Relaxed structures: CuScO2

In CuScO2 at 6 GPa, every Sc atom was replaced by Cr or Tl. Each began in the structure of CuScO2, and the atoms and the lattice relaxed at 6 GPa within its symmetry.

CuScO2 (R-3m), at 6 GPa, relaxed in PBE (VASP):
{"group": "R-3m", "cell": {"a": 3.165, "c": 17.598}, "sites": [["Cu", "3b", 0, 0, 0.5], ["O", "6c", 0, 0, 0.1116], ["Sc", "3a", 0, 0, 0]]}

CuScO2 (R-3m), at 6 GPa, relaxed in LAK (VASP):
{"group": "R-3m", "cell": {"a": 3.166, "c": 17.746}, "sites": [["Cu", "3b", 0, 0, 0.5], ["O", "6c", 0, 0, 0.1118], ["Sc", "3a", 0, 0, 0]]}

CuScO2 (R-3m), at 6 GPa, relaxed in optB88-vdW (SIESTA):
{"group": "R-3m", "cell": {"a": 3.142, "c": 17.703}, "sites": [["Cu", "3b", 0, 0, 0.5], ["O", "6c", 0, 0, 0.1106], ["Sc", "3a", 0, 0, 0]]}

CuCrO2 (R-3m), at 6 GPa, spin-polarized, relaxed in PBE (VASP) (doubtful):
{"group": "R-3m", "cell": {"a": 2.926, "c": 17.52}, "sites": [["Cr", "3a", 0, 0, 0], ["Cu", "3b", 0, 0, 0.5], ["O", "6c", 0, 0, 0.0995]]}

CuTlO2 (R-3m), at 6 GPa, spin-polarized, relaxed in PBE (VASP) (doubtful):
{"group": "R-3m", "cell": {"a": 3.057, "c": 19.847}, "sites": [["Cu", "3b", 0, 0, 0.5], ["O", "6c", 0, 0, 0.1181], ["Tl", "3a", 0, 0, 0]]}

CuTlO2 (R-3m), at 6 GPa, spin-polarized, relaxed in LAK (VASP) (doubtful):
{"group": "R-3m", "cell": {"a": 3.051, "c": 20.096}, "sites": [["Cu", "3b", 0, 0, 0.5], ["O", "6c", 0, 0, 0.1177], ["Tl", "3a", 0, 0, 0]]}

CuTlO2 (R-3m), at 6 GPa, spin-polarized, relaxed in optB88-vdW (SIESTA) (doubtful):
{"group": "R-3m", "cell": {"a": 3.065, "c": 19.899}, "sites": [["Cu", "3b", 0, 0, 0.5], ["O", "6c", 0, 0, 0.1185], ["Tl", "3a", 0, 0, 0]]}
